Relaxed structures: HgZn5Te6

Films of HgZn5Te6 with (010) faces were cut to different thicknesses. Each has the bulk's composition, and bare surfaces. Indices refer to the conventional cell of the ordered crystal (Cm). On the cubic axes of the simpler crystal in which Zn and Hg aren't told apart, (010) is of the type {110}. The in-plane lattice was held at the bulk's, and all atoms relaxed.

HgZn5Te6 (Cm), relaxed in PBEsol (GPAW):
{"group": "Cm", "cell": {"a": 7.501, "b": 12.996, "c": 7.503, "beta": 109.46}, "sites": [["Hg", "2a", 0.4176, 0, 0.2502], ["Te", "2a", 0.0238, 0, 0.1186], ["Te", "2a", 0.0457, 0.5, 0.6445], ["Te", "4b", 0.0418, 0.1656, 0.6234], ["Te", "4b", 0.0484, 0.3239, 0.12], ["Zn", "2a", 0.4165, 0.5, 0.7484], ["Zn", "4b", 0.4157, 0.1696, 0.7492], ["Zn", "4b", 0.4174, 0.3341, 0.2516]]}

The (010) surface of HgZn5Te6 (Cm), 6.5 Å film, relaxed in r2SCAN (VASP):
12
Lattice="7.5765 0.0008 0 -2.523 7.1424 0 0 0 17.582" pbc="T T F"
Te 0.741 0.369 6.266
Te 3.372 3.867 6.491
Zn 1.065 2.819 7.067
Zn 3.592 6.391 7.067
Te 4.561 0.421 8.791
Zn 4.467 3.093 8.791
Te -0.559 3.892 8.791
Hg -0.74 6.775 8.791
Zn 1.065 2.819 10.515
Zn 3.592 6.391 10.515
Te 3.372 3.867 11.091
Te 0.741 0.369 11.316

The (010) surface of HgZn5Te6 (Cm), 6.5 Å film, relaxed in PBEsol (GPAW):
12
Lattice="7.5032 0.0001 0 -2.4993 7.0728 0 0 0 17.582" pbc="T T F"
Te 0.745 0.357 6.285
Te 3.342 3.827 6.499
Zn 1.054 2.787 7.091
Zn 3.56 6.33 7.09
Te 4.51 0.433 8.791
Zn 4.397 3.081 8.791
Te -0.572 3.856 8.791
Hg -0.716 6.697 8.791
Zn 1.054 2.787 10.491
Zn 3.56 6.33 10.492
Te 3.342 3.827 11.083
Te 0.745 0.357 11.297

The (010) surface of HgZn5Te6 (Cm), 13.0 Å film, relaxed in r2SCAN (VASP):
24
Lattice="7.5765 0.0008 0 -2.523 7.1424 0 0 0 24.0945" pbc="T T F"
Te 0.761 0.354 6.147
Te 3.402 3.848 6.469
Zn 1.129 2.742 7.09
Zn 3.687 6.358 7.102
Hg -0.547 6.637 8.526
Zn 4.548 3.032 8.699
Te 4.661 0.379 8.826
Te -0.49 3.812 8.807
Te 3.296 3.915 10.916
Te 0.738 0.378 10.984
Zn 0.781 3.029 11.019
Zn 3.303 6.589 11.037
Zn 4.564 3.018 13.057
Te -0.524 3.95 13.111
Zn -0.481 6.6 13.075
Te 4.558 0.343 13.179
Te 0.772 0.241 15.287
Te 3.399 3.95 15.269
Zn 3.287 6.603 15.396
Hg 0.715 3.066 15.568
Zn 4.948 2.787 16.992
Zn -0.133 6.313 17.004
Te 4.664 0.276 17.625
Te -0.5 3.925 17.948

The (010) surface of HgZn5Te6 (Cm), 13.0 Å film, relaxed in PBEsol (GPAW):
24
Lattice="7.5032 0.0001 0 -2.4993 7.0728 0 0 0 24.0945" pbc="T T F"
Te 0.763 0.341 6.202
Te 3.377 3.801 6.504
Zn 1.12 2.714 7.143
Zn 3.651 6.289 7.159
Hg -0.543 6.58 8.579
Zn 4.497 3.006 8.724
Te -0.493 3.782 8.84
Te 4.614 0.378 8.868
Te 3.265 3.875 10.919
Te 0.728 0.379 10.998
Zn 0.774 3.006 11.02
Zn 3.268 6.518 11.055
Zn 4.518 2.982 13.04
Te -0.522 3.916 13.097
Zn -0.476 6.543 13.075
Te 4.514 0.338 13.176
Te 3.364 3.915 15.226
Te 0.757 0.245 15.255
Zn 3.248 6.542 15.371
Hg 0.706 3.043 15.515
Zn 4.9 2.753 16.935
Zn -0.13 6.251 16.951
Te 4.627 0.265 17.59
Te -0.487 3.877 17.892

The (010) surface of HgZn5Te6 (Cm), 19.5 Å film, relaxed in r2SCAN (VASP):
36
Lattice="7.5765 0.0008 0 -2.523 7.1424 0 0 0 30.6069" pbc="T T F"
Te 0.795 0.322 6.129
Te 3.431 3.832 6.44
Zn 1.149 2.728 7.025
Zn 3.706 6.344 7.078
Hg -0.519 6.642 8.532
Zn 4.569 3.02 8.674
Te -0.471 3.805 8.727
Te 4.692 0.366 8.809
Zn 0.797 3.017 10.913
Te 3.319 3.888 10.902
Te 0.755 0.366 10.978
Zn 3.324 6.554 11.019
Te -0.517 3.945 12.991
Te 4.568 0.334 13.145
Zn 4.579 3.008 13.072
Zn -0.466 6.587 13.084
Te 0.805 0.191 15.303
Hg 0.802 3 15.303
Te 3.462 3.931 15.303
Zn 3.318 6.581 15.303
Te 4.568 0.334 17.462
Zn 4.579 3.008 17.535
Zn -0.466 6.587 17.522
Te -0.517 3.945 17.616
Te 0.755 0.366 19.629
Zn 3.324 6.554 19.588
Zn 0.797 3.017 19.694
Te 3.319 3.888 19.705
Te 4.692 0.366 21.798
Zn 4.569 3.02 21.933
Te -0.471 3.805 21.88
Hg -0.519 6.642 22.075
Zn 3.706 6.344 23.529
Zn 1.149 2.728 23.582
Te 3.431 3.832 24.166
Te 0.795 0.322 24.478

The (010) surface of HgZn5Te6 (Cm), 19.5 Å film, relaxed in PBEsol (GPAW):
36
Lattice="7.5032 0.0001 0 -2.4993 7.0728 0 0 0 30.6069" pbc="T T F"
Te 0.791 0.311 6.211
Te 3.408 3.783 6.519
Zn 1.146 2.693 7.123
Zn 3.671 6.274 7.166
Hg -0.531 6.57 8.607
Zn 4.517 2.993 8.749
Te -0.472 3.766 8.805
Te 4.632 0.363 8.873
Te 3.291 3.858 10.949
Te 0.747 0.365 11.023
Zn 0.802 2.99 10.966
Zn 3.287 6.503 11.052
Te -0.513 3.912 13.017
Zn 4.539 2.973 13.095
Zn -0.46 6.527 13.115
Te 4.524 0.33 13.169
Te 0.793 0.199 15.303
Hg 0.794 2.987 15.303
Te 3.433 3.89 15.303
Zn 3.288 6.511 15.303
Te 4.524 0.33 17.438
Zn 4.539 2.973 17.512
Zn -0.46 6.527 17.492
Te -0.513 3.912 17.59
Te 0.747 0.365 19.584
Zn 0.802 2.99 19.641
Zn 3.287 6.503 19.555
Te 3.291 3.858 19.657
Te 4.632 0.363 21.734
Te -0.472 3.766 21.801
Zn 4.517 2.993 21.858
Hg -0.531 6.57 22
Zn 3.671 6.274 23.441
Zn 1.146 2.693 23.484
Te 3.408 3.783 24.088
Te 0.791 0.311 24.396
